NbSi3C2Ge2 (P3m1)

NbSi3C2Ge2 was derived from SnSi3C2Ge2 (P3m1; itself made from SiC by substitution) by replacing Sn by Zr, then replacing Zr by Pb, then replacing Pb by Nb.

How was it computed?
The geometry is from rVV10 (our DFT code, 420 eV cutoff) under symmetry constraints.

Computing times, on virtual CPUs of a shared Intel Xeon (Granite Rapids) server
Method | k-points | One run
rVV10 (our DFT code) | 14×14×3 | 3 min on 1 CPU
r2SCAN (GPAW) | 14×14×3 | not given
One run is the wall time to compute the 8-atom cell from scratch, at fixed geometry with those k-points, plus any analysis of its bands, orbitals and charges, which differs between methods.

An atom moved by 0.9 Å as the cell relaxed, so its bonds may not be those that it was built with. A machine-learned potential finds that this structure, once disturbed, distorts and gains at least 73 meV per atom. The density of states is a broadened average over interpolated bands, and can be 20% or more from the value at the Fermi level itself. The formation energy's elemental references include diamond-cubic C. The geometry comes from the rVV10 functional, which tends to make lattice constants too large, by up to about 3%.

Where are the atoms?
data_NbSi3C2Ge2
_symmetry_space_group_name_H-M 'P3m1'
_symmetry_Int_Tables_number 156
_cell_length_a 3.045
_cell_length_b 3.045
_cell_length_c 15.596
_cell_angle_alpha 90
_cell_angle_beta 90
_cell_angle_gamma 120
loop_
_atom_site_label
_atom_site_fract_x
_atom_site_fract_y
_atom_site_fract_z
C1 0.3333 0.6667 0.2933
C2 0 0 0.4566
Si1 0.6667 0.3333 0.9059
Si2 0.3333 0.6667 0.4183
Si3 0 0 0.2529
Ge1 0.6667 0.3333 0.7413
Ge2 0 0 0.09
Nb1 0 0 0.5936

What does the calculation predict?
Property | rVV10
Formation energy (eV/atom) | 0.206
Volume per atom (Å³) | 15.65
Density of states at E_F (states/eV per atom) | 0.37

It has no band gap in rVV10, and the states at the Fermi level are mainly Nb d and Ge p. The tight-binding model GFN1-xTB disagrees on the density of states at E_F, giving 0.68 states/eV per atom. Local-orbital LDA in the program SIESTA disagrees on the volume per atom, giving 14.52 Å³.

What is known of its stability?
In rVV10 it is unstable against its elements.